Al6N3P2As (P3m1)

This crystal was built from Ga6N3P2As (P3m1; itself made from GaN by substitution) by replacing Ga by Al.

How was it computed?
r2SCAN: meta-GGA DFT (VASP), gave the structure
PBEsol: plane-wave DFT (VASP), relaxed for itself
MACE-MPA-0: machine-learned potential, relaxed for itself

Computing times, on virtual CPUs of a shared Intel Xeon server
Method | k-points | One run
r2SCAN (VASP) | 11×11×2 | 4 min on 1 CPU
PBEsol (VASP) | 11×11×2 | 2 min on 1 CPU
TPSS (VASP) | 11×11×2 | 7.2 min on 1 CPU
HSE06 (VASP) | 6×6×1 | 5 min on 4 CPUs
MACE-MPA-0 | n/a | under 1 s on 1 CPU
One run is the wall time to compute the 12-atom cell from scratch, at fixed geometry with those k-points, plus any analysis of its bands, orbitals and charges, which differs between methods.

The formation energy's elemental references include orthorhombic P. The density of states is a broadened average over interpolated bands, and can be 20% or more from the value at the Fermi level itself.

Where are the atoms?
data_Al6N3P2As
_symmetry_space_group_name_H-M 'P3m1'
_symmetry_Int_Tables_number 156
_cell_length_a 3.496
_cell_length_b 3.496
_cell_length_c 17.31
_cell_angle_alpha 90
_cell_angle_beta 90
_cell_angle_gamma 120
loop_
_atom_site_label
_atom_site_fract_x
_atom_site_fract_y
_atom_site_fract_z
N1 0.6667 0.3333 0.6111
N2 0.3333 0.6667 0.4768
N3 0.6667 0.3333 0.9527
P1 0.6667 0.3333 0.3098
P2 0.3333 0.6667 0.1169
Al1 0.6667 0.3333 0.1735
Al2 0.3333 0.6667 0.3673
Al3 0.6667 0.3333 0.5032
Al4 0.3333 0.6667 0.6366
Al5 0.6667 0.3333 0.8437
Al6 0.3333 0.6667 0.9804
As1 0.3333 0.6667 0.7781

What does the calculation predict?
Method | Formation energy (eV/atom) | Volume per atom (Å³) | Bulk modulus (GPa) | Density of states within 0.4 eV of E_F (states/eV per atom)
r2SCAN | −0.800 | 15.27 | n/a | 0.04
PBEsol | −0.667 | 15.26 | n/a | 0.08
MACE-MPA-0 | −0.749 | 15.47 | 113 | n/a

It has no band gap in r2SCAN.

What is known of its stability?
At 0 K, MACE-MPA-0 finds no imaginary vibration in a supercell of 48 atoms.